Zn3CdP4S12 (C2)

Zn3CdP4S12 was built from ZnPS3 (C2/m) by replacing 25% of the Zn by Cd in an ordered pattern.

VASP relaxed the cell in r2SCAN+D3(BJ), with PBE PAW potentials (P, S, Zn, Cd), a 450 eV cutoff, Gaussian smearing of 0.02 eV. That geometry also served for the hybrid HSE06@PBE (GPAW).

Computing times, on virtual CPUs of a shared Intel Xeon server
Method | k-points | One run
r2SCAN+D3(BJ) (VASP) | 4×3×3 | not given
r2SCAN+D3(BJ) (GPAW) | 4×3×3 | 12 min on 8 CPUs
HSE06@PBE (GPAW) | 2×2×2 | 3.2 min on 4 CPUs
One run is the wall time to compute the 20-atom cell from scratch, at fixed geometry with those k-points, plus any analysis of its bands, orbitals and charges, which differs between methods.

The formation energy's elemental references include orthorhombic P and the S8 molecule.

data_Zn3CdP4S12
_symmetry_space_group_name_H-M 'C2'
_symmetry_Int_Tables_number 5
_cell_length_a 13.077
_cell_length_b 10.396
_cell_length_c 5.995
_cell_angle_alpha 90
_cell_angle_beta 98.85
_cell_angle_gamma 90
loop_
_atom_site_label
_atom_site_fract_x
_atom_site_fract_y
_atom_site_fract_z
P1 0.085 0.4978 0.5267
P2 0.0854 0.0022 0.0299
S1 0.1283 0.6557 0.3691
S2 0.1225 0.1647 0.8732
S3 0.1269 0.011 0.3681
S4 0.3776 0.0001 0.132
S5 0.3713 0.3357 0.1018
S6 0.1227 0.3336 0.3777
Cd1 0 0.8327 0.5
Zn1 0 0.3318 0
Zn2 0 0.1699 0.5
Zn3 0 0.6638 0

Property | r2SCAN+D3(BJ) | HSE06@PBE
Band gap (eV) | 2.51 | 3.05
Formation energy (eV/atom) | −0.595 | n/a
Volume per atom (Å³) | 20.13 | n/a
Harmonic-mean electron mass (m_e) | 0.331 | n/a

In r2SCAN+D3(BJ) the gap is indirect; the valence edge is mainly S p; the conduction edge is mainly Zn s and S s. The machine-learned potential PET-OMAD-S+D3(BJ) disagrees on the volume per atom, giving 18.71 Å³.

At 0 K, the machine-learned potential PET-OMAD-S+D3(BJ) finds no imaginary vibration in a supercell of 40 atoms. Its r2SCAN+D3(BJ) energy of mixing from ZnPS3 and CdPS3 in the C2/m structure is +4 meV/atom.